Relaxed structures: Hf3CN2

One point defect at a time was put into Hf3CN2: N vacancy; Hf vacancy (next to 6 N). The perfect cell has 24 atoms. Its lattice was held, and the atoms relaxed.

Hf3CN2 (P-3m1), relaxed in r2SCAN (VASP):
{"group": "P-3m1", "cell": {"a": 3.224, "c": 7.88}, "sites": [["C", "1b", 0, 0, 0.5], ["Hf", "1a", 0, 0, 0], ["Hf", "2d", "1/3", "2/3", 0.3363], ["N", "2d", "1/3", "2/3", 0.8395]]}

A neutral N vacancy in Hf3CN2 (P-3m1), 24-atom cell, relaxed in r2SCAN (VASP):
{"group": "P3m1", "cell": {"a": 6.448, "c": 7.88}, "sites": [["C", "1c", "2/3", "1/3", 0.5025], ["C", "3d", 0.1664, 0.3328, 0.4993], ["Hf", "1a", 0, 0, 0.339], ["Hf", "1b", "1/3", "2/3", 0.6649], ["Hf", "1c", "2/3", "1/3", 0.9968], ["Hf", "3d", 0.0001, 0.5001, 0.3351], ["Hf", "3d", 0.1689, 0.3378, 0.0014], ["Hf", "3d", 0.34, 0.17, 0.6629], ["N", "1b", "1/3", "2/3", 0.1591], ["N", "3d", 0.3349, 0.1675, 0.1619], ["N", "3d", 0.5001, 0.0001, 0.8391]]}

A neutral N vacancy in Hf3CN2 (P-3m1), 24-atom cell, relaxed in PBEsol (VASP):
{"group": "P3m1", "cell": {"a": 6.416, "c": 7.835}, "sites": [["C", "1c", "2/3", "1/3", 0.5023], ["C", "3d", 0.1662, 0.3325, 0.4999], ["Hf", "1a", 0, 0, 0.3375], ["Hf", "1b", "1/3", "2/3", 0.666], ["Hf", "1c", "2/3", "1/3", 0.9972], ["Hf", "3d", 0.0003, 0.5002, 0.3339], ["Hf", "3d", 0.1698, 0.3396, 0.0025], ["Hf", "3d", 0.3405, 0.1703, 0.6631], ["N", "1b", "1/3", "2/3", 0.1603], ["N", "3d", 0.3335, 0.1668, 0.162], ["N", "3d", 0.5001, 0.0003, 0.8379]]}

A neutral Hf vacancy (next to 6 N) in Hf3CN2 (P-3m1), 24-atom cell, relaxed in r2SCAN (VASP):
{"group": "P-3m1", "cell": {"a": 6.448, "c": 7.88}, "sites": [["C", "1b", 0, 0, 0.5], ["C", "3f", 0, 0.5, 0.5], ["Hf", "2d", "1/3", "2/3", 0.3402], ["Hf", "3e", 0, 0.5, 0], ["Hf", "6i", 0.1632, 0.3264, 0.6702], ["N", "2d", "1/3", "2/3", 0.8426], ["N", "6i", 0.1756, 0.3512, 0.1682]]}

A neutral Hf vacancy (next to 6 N) in Hf3CN2 (P-3m1), 24-atom cell, relaxed in PBEsol (VASP):
{"group": "P-3m1", "cell": {"a": 6.416, "c": 7.835}, "sites": [["C", "1b", 0, 0, 0.5], ["C", "3f", 0, 0.5, 0.5], ["Hf", "2d", "1/3", "2/3", 0.3399], ["Hf", "3e", 0, 0.5, 0], ["Hf", "6i", 0.1635, 0.327, 0.6711], ["N", "2d", "1/3", "2/3", 0.8411], ["N", "6i", 0.1747, 0.3494, 0.168]]}
